Monoclinic Cu2CdHfO4 from first principles

The starting structure is that of YTlO2 (R-3m), with Y replaced by equal parts of Cd and Hf and Tl replaced by Cu in one ordered arrangement.

How was it computed?
We optimised the atoms and lattice with plane-wave PBE in VASP, keeping the symmetry. For comparison we relaxed it with the machine-learned potential MACE-MPA-0.

Computing times, on virtual CPUs of a shared server
Method | k-points | One run
PBE (VASP) | 8×5×8 | 3.3 min on 4 CPUs
MACE-MPA-0 | n/a | under 1 s on 1 CPU
One run is the wall time to compute the 8-atom cell from scratch, at fixed geometry with those k-points, plus any analysis of its bands, orbitals and charges, which differs between methods.

Where are the atoms?
The crystal is monoclinic (C2/m). Its primitive cell in extended XYZ format, in Å:
8
Lattice="-3.3077 0 0 0 -1.2778 -5.9813 1.6539 -4.6405 5.9811" pbc="T T T"
O -1.654 -3.927 4.58
O 0 -1.992 -4.58
O 0 -4.355 2.029
O -1.654 -1.563 -2.029
Cu -1.654 -3.402 -1.802
Cu 0 -2.516 1.802
Cd -1.654 0 0
Hf 0 -0.639 -2.991

Hf has 6 O at 2.09 to 2.12 Å; Cd has 6 O at 2.28 to 2.56 Å.

What is known of its stability?
At 0 K, MACE-MPA-0 finds no imaginary vibration in a supercell of 64 atoms.

What does the calculation predict?
Property | Method and value
Band gap (eV) | PBE gives 1.21
Formation energy (eV/atom) | PBE gives −1.705, MACE-MPA-0 gives −1.830
Volume per atom (Å³) | PBE gives 14.64, MACE-MPA-0 gives 14.78
Bulk modulus (GPa) | MACE-MPA-0 gives 101
Harmonic-mean electron mass (m_e) | PBE gives 0.549

In PBE the gap is indirect; the valence edge is mainly Cu d.